Relaxed structures: HfRuGe

Superlattices of HfRuGe and HfRuSi were built with (0001) interfaces. Each has n planes of Ge and then n of Si, and n was varied. Indices refer to the conventional cell of the ordered crystal (P-6m2). Each stands free: its atoms and lattice relaxed, so the two kinds of layer share one in-plane lattice. The two pure crystals are given unstrained, in the same structure.

HfRuGe (P-6m2), relaxed in AM05 (VASP):
{"group": "P-6m2", "cell": {"a": 4.273, "c": 3.064}, "sites": [["Ge", "1f", "2/3", "1/3", 0.5], ["Hf", "1a", 0, 0, 0], ["Ru", "1d", "1/3", "2/3", 0.5]]}

HfRuGe (P-6m2), relaxed in r2SCAN+SOC (our DFT code):
{"group": "P-6m2", "cell": {"a": 4.289, "c": 3.107}, "sites": [["Ge", "1f", "2/3", "1/3", 0.5], ["Hf", "1a", 0, 0, 0], ["Ru", "1d", "1/3", "2/3", 0.5]]}

HfRuGe (P-6m2), relaxed in optB88-vdW (CP2K):
{"group": "P-6m2", "cell": {"a": 4.336, "c": 3.124}, "sites": [["Ge", "1f", "2/3", "1/3", 0.5], ["Hf", "1a", 0, 0, 0], ["Ru", "1d", "1/3", "2/3", 0.5]]}

Hf2Ru2SiGe (P-6m2), 1 + 1 superlattice, relaxed in PBEsol (our DFT code):
{"group": "P-6m2", "cell": {"a": 4.237, "c": 6.157}, "sites": [["Ge", "1f", "2/3", "1/3", 0.5], ["Hf", "2g", 0, 0, 0.2485], ["Ru", "1c", "1/3", "2/3", 0], ["Ru", "1d", "1/3", "2/3", 0.5], ["Si", "1e", "2/3", "1/3", 0]]}

Hf2Ru2SiGe (P-6m2), 1 + 1 superlattice, relaxed in AM05 (VASP):
{"group": "P-6m2", "cell": {"a": 4.233, "c": 6.131}, "sites": [["Ge", "1f", "2/3", "1/3", 0.5], ["Hf", "2g", 0, 0, 0.2483], ["Ru", "1c", "1/3", "2/3", 0], ["Ru", "1d", "1/3", "2/3", 0.5], ["Si", "1e", "2/3", "1/3", 0]]}

Hf2Ru2SiGe (P-6m2), 1 + 1 superlattice, relaxed in r2SCAN+SOC (our DFT code):
{"group": "P-6m2", "cell": {"a": 4.247, "c": 6.226}, "sites": [["Ge", "1f", "2/3", "1/3", 0.5], ["Hf", "2g", 0, 0, 0.2483], ["Ru", "1c", "1/3", "2/3", 0], ["Ru", "1d", "1/3", "2/3", 0.5], ["Si", "1e", "2/3", "1/3", 0]]}

Hf2Ru2SiGe (P-6m2), 1 + 1 superlattice, relaxed in MS-B86bl (VASP):
{"group": "P-6m2", "cell": {"a": 4.249, "c": 6.186}, "sites": [["Ge", "1f", "2/3", "1/3", 0.5], ["Hf", "2g", 0, 0, 0.2486], ["Ru", "1c", "1/3", "2/3", 0], ["Ru", "1d", "1/3", "2/3", 0.5], ["Si", "1e", "2/3", "1/3", 0]]}

Hf2Ru2SiGe (P-6m2), 1 + 1 superlattice, relaxed in HSE06 (our DFT code):
{"group": "P-6m2", "cell": {"a": 4.237, "c": 6.237}, "sites": [["Ge", "1f", "2/3", "1/3", 0.5], ["Hf", "2g", 0, 0, 0.2482], ["Ru", "1c", "1/3", "2/3", 0], ["Ru", "1d", "1/3", "2/3", 0.5], ["Si", "1e", "2/3", "1/3", 0]]}

Hf2Ru2SiGe (P-6m2), 1 + 1 superlattice, relaxed in optB88-vdW (CP2K):
{"group": "P-6m2", "cell": {"a": 4.287, "c": 6.258}, "sites": [["Ge", "1f", "2/3", "1/3", 0.5], ["Hf", "2g", 0, 0, 0.2474], ["Ru", "1c", "1/3", "2/3", 0], ["Ru", "1d", "1/3", "2/3", 0.5], ["Si", "1e", "2/3", "1/3", 0]]}

Hf2Ru2SiGe (P-6m2), 2 + 2 superlattice, relaxed in r2SCAN (our DFT code):
{"group": "P-6m2", "cell": {"a": 4.248, "c": 12.459}, "sites": [["Ge", "2i", "2/3", "1/3", 0.3727], ["Hf", "1a", 0, 0, 0], ["Hf", "1b", 0, 0, 0.5], ["Hf", "2g", 0, 0, 0.2473], ["Ru", "2h", "1/3", "2/3", 0.1255], ["Ru", "2h", "1/3", "2/3", 0.3753], ["Si", "2i", "2/3", "1/3", 0.1218]]}

Hf2Ru2SiGe (P-6m2), 2 + 2 superlattice, relaxed in PBEsol (our DFT code):
{"group": "P-6m2", "cell": {"a": 4.237, "c": 12.32}, "sites": [["Ge", "2i", "2/3", "1/3", 0.3726], ["Hf", "1a", 0, 0, 0], ["Hf", "1b", 0, 0, 0.5], ["Hf", "2g", 0, 0, 0.2475], ["Ru", "2h", "1/3", "2/3", 0.1254], ["Ru", "2h", "1/3", "2/3", 0.3753], ["Si", "2i", "2/3", "1/3", 0.1219]]}

Hf2Ru2SiGe (P-6m2), 2 + 2 superlattice, relaxed in AM05 (VASP):
{"group": "P-6m2", "cell": {"a": 4.232, "c": 12.265}, "sites": [["Ge", "2i", "2/3", "1/3", 0.3724], ["Hf", "1a", 0, 0, 0], ["Hf", "1b", 0, 0, 0.5], ["Hf", "2g", 0, 0, 0.2472], ["Ru", "2h", "1/3", "2/3", 0.1255], ["Ru", "2h", "1/3", "2/3", 0.3753], ["Si", "2i", "2/3", "1/3", 0.1217]]}

Hf2Ru2SiGe (P-6m2), 2 + 2 superlattice, relaxed in r2SCAN+SOC (our DFT code):
{"group": "P-6m2", "cell": {"a": 4.247, "c": 12.452}, "sites": [["Ge", "2i", "2/3", "1/3", 0.3726], ["Hf", "1a", 0, 0, 0], ["Hf", "1b", 0, 0, 0.5], ["Hf", "2g", 0, 0, 0.2472], ["Ru", "2h", "1/3", "2/3", 0.1254], ["Ru", "2h", "1/3", "2/3", 0.3753], ["Si", "2i", "2/3", "1/3", 0.1217]]}

Hf2Ru2SiGe (P-6m2), 2 + 2 superlattice, relaxed in MS-B86bl (VASP):
{"group": "P-6m2", "cell": {"a": 4.249, "c": 12.365}, "sites": [["Ge", "2i", "2/3", "1/3", 0.3776], ["Hf", "1a", 0, 0, 0], ["Hf", "1b", 0, 0, 0.5], ["Hf", "2g", 0, 0, 0.2487], ["Ru", "2h", "1/3", "2/3", 0.1257], ["Ru", "2h", "1/3", "2/3", 0.3751], ["Si", "2i", "2/3", "1/3", 0.1225]]}

Hf2Ru2SiGe (P-6m2), 2 + 2 superlattice, relaxed in HSE06 (our DFT code):
{"group": "P-6m2", "cell": {"a": 4.239, "c": 12.463}, "sites": [["Ge", "2i", "2/3", "1/3", 0.373], ["Hf", "1a", 0, 0, 0], ["Hf", "1b", 0, 0, 0.5], ["Hf", "2g", 0, 0, 0.2476], ["Ru", "2h", "1/3", "2/3", 0.1251], ["Ru", "2h", "1/3", "2/3", 0.3751], ["Si", "2i", "2/3", "1/3", 0.1226]]}

Hf2Ru2SiGe (P-6m2), 2 + 2 superlattice, relaxed in optB88-vdW (CP2K):
{"group": "P-6m2", "cell": {"a": 4.286, "c": 12.519}, "sites": [["Ge", "2i", "2/3", "1/3", 0.3721], ["Hf", "1a", 0, 0, 0], ["Hf", "1b", 0, 0, 0.5], ["Hf", "2g", 0, 0, 0.2465], ["Ru", "2h", "1/3", "2/3", 0.1258], ["Ru", "2h", "1/3", "2/3", 0.3755], ["Si", "2i", "2/3", "1/3", 0.1207]]}

HfRuSi (P-6m2), unstable to distortion according to a learned potential, relaxed in PBEsol (our DFT code):
{"group": "P-6m2", "cell": {"a": 4.196, "c": 3.084}, "sites": [["Hf", "1a", 0, 0, 0], ["Ru", "1d", "1/3", "2/3", 0.5], ["Si", "1f", "2/3", "1/3", 0.5]]}

HfRuSi (P-6m2), unstable to distortion according to a learned potential, relaxed in AM05 (VASP):
{"group": "P-6m2", "cell": {"a": 4.191, "c": 3.068}, "sites": [["Hf", "1a", 0, 0, 0], ["Ru", "1d", "1/3", "2/3", 0.5], ["Si", "1f", "2/3", "1/3", 0.5]]}

HfRuSi (P-6m2), unstable to distortion according to a learned potential, relaxed in r2SCAN+SOC (our DFT code):
{"group": "P-6m2", "cell": {"a": 4.205, "c": 3.118}, "sites": [["Hf", "1a", 0, 0, 0], ["Ru", "1d", "1/3", "2/3", 0.5], ["Si", "1f", "2/3", "1/3", 0.5]]}

HfRuSi (P-6m2), unstable to distortion according to a learned potential, relaxed in MS-B86bl (VASP):
{"group": "P-6m2", "cell": {"a": 4.21, "c": 3.093}, "sites": [["Hf", "1a", 0, 0, 0], ["Ru", "1d", "1/3", "2/3", 0.5], ["Si", "1f", "2/3", "1/3", 0.5]]}

HfRuSi (P-6m2), unstable to distortion according to a learned potential, relaxed in HSE06 (our DFT code):
{"group": "P-6m2", "cell": {"a": 4.196, "c": 3.121}, "sites": [["Hf", "1a", 0, 0, 0], ["Ru", "1d", "1/3", "2/3", 0.5], ["Si", "1f", "2/3", "1/3", 0.5]]}

HfRuSi (P-6m2), unstable to distortion according to a learned potential, relaxed in optB88-vdW (CP2K):
{"group": "P-6m2", "cell": {"a": 4.236, "c": 3.134}, "sites": [["Hf", "1a", 0, 0, 0], ["Ru", "1d", "1/3", "2/3", 0.5], ["Si", "1f", "2/3", "1/3", 0.5]]}
